Relaxed structures: NbSnS3Se

Sheets with different numbers of layers were taken from layered NbSnS3Se, stacked as in the bulk. Each sheet stands free in vacuum, and its atoms and in-plane lattice relaxed.

NbSnS3Se (Cm), relaxed in rVV10:
{"group": "Cm", "cell": {"a": 13.474, "b": 3.659, "c": 13.403, "beta": 119.72}, "sites": [["Nb", "2a", 0.2348, 0.5, 0.2573], ["Nb", "2a", 0.2659, 0, 0.7485], ["S", "2a", 0.037, 0.5, 0.1725], ["S", "2a", 0.23, 0.5, 0.6023], ["S", "2a", 0.2605, 0.5, 0.8741], ["S", "2a", 0.2677, 0, 0.3952], ["S", "2a", 0.4622, 0, 0.828], ["S", "2a", 0.468, 0.5, 0.3498], ["Se", "2a", 0.0243, 0, 0.6549], ["Se", "2a", 0.2456, 0, 0.1169], ["Sn", "2a", 0.001, 0, 0.0024], ["Sn", "2a", 0.003, 0.5, 0.4981]]}

A sheet of NbSnS3Se (Cm), 1 layer, relaxed in r2SCAN+D3(BJ):
12
Lattice="3.5937 0 0 0 13.1104 0 0 0 16.134" pbc="T T F"
S 1.797 11.83 6.439
S 0 8.653 6.533
Se 0 2.414 6.658
S 1.797 5.363 6.812
Nb 1.797 9.898 7.715
Sn 0 -0.001 7.985
Sn 0 6.551 8.132
Nb 1.797 3.232 8.404
S 0 10.777 9.225
S 1.797 1.211 9.559
Se 1.797 7.817 9.593
S 0 4.362 9.657

A sheet of NbSnS3Se (Cm), 1 layer, relaxed in rVV10:
12
Lattice="3.6443 0 0 0 13.45 0 0 0 16.134" pbc="T T F"
S 1.822 12.063 6.34
S 0 8.878 6.505
Se 0 2.551 6.666
S 1.822 5.488 6.82
Nb 1.822 10.175 7.662
Sn 0 0.012 7.974
Sn 0 6.734 8.127
Nb 1.822 3.304 8.471
S 0 10.992 9.201
S 1.822 1.294 9.639
Se 1.822 8.025 9.615
S 0 4.457 9.691

A sheet of NbSnS3Se (Cm), 2 layers, relaxed in r2SCAN+D3(BJ):
24
Lattice="3.5951 0 0 0 13.1255 0 0 0 21.9425" pbc="T T F"
S 0 8.661 6.492
S 1.798 11.81 6.454
Se 0 2.344 6.596
S 1.798 5.32 6.697
Nb 1.798 9.875 7.723
Sn 0 6.514 8
Sn 0 13.092 7.995
Nb 1.798 3.197 8.326
S 0 10.74 9.236
S 1.798 1.221 9.538
Se 1.798 7.736 9.499
S 0 4.334 9.555
S 1.798 5.43 12.431
S 0 8.56 12.369
Se 1.798 12.207 12.462
S 0 2.11 12.609
Nb 0 6.639 13.655
Sn 1.798 9.841 13.896
Sn 1.798 3.28 13.951
Nb 0 13.083 14.175
S 1.798 7.513 15.163
S 1.798 1.081 15.435
S 0 11.11 15.415
Se 0 4.501 15.451

A sheet of NbSnS3Se (Cm), 2 layers, relaxed in rVV10:
24
Lattice="3.6505 0 0 0 13.4722 0 0 0 21.9425" pbc="T T F"
S 1.825 12.064 6.391
S 0 8.908 6.486
Se 0 2.469 6.6
S 1.825 5.452 6.694
Nb 1.825 10.168 7.702
Sn 0 6.698 7.991
Sn 0 13.465 8.015
Nb 1.825 3.281 8.379
S 0 10.966 9.25
Se 1.825 7.943 9.524
S 1.825 1.324 9.629
S 0 4.434 9.59
S 0 8.705 12.291
S 1.825 5.585 12.399
Se 1.825 12.571 12.434
S 0 2.148 12.578
Nb 0 6.827 13.636
Sn 1.825 3.376 13.91
Sn 1.825 10.106 13.894
Nb 0 13.41 14.203
S 1.825 7.634 15.166
S 1.825 1.09 15.423
Se 0 4.602 15.458
S 0 11.468 15.482
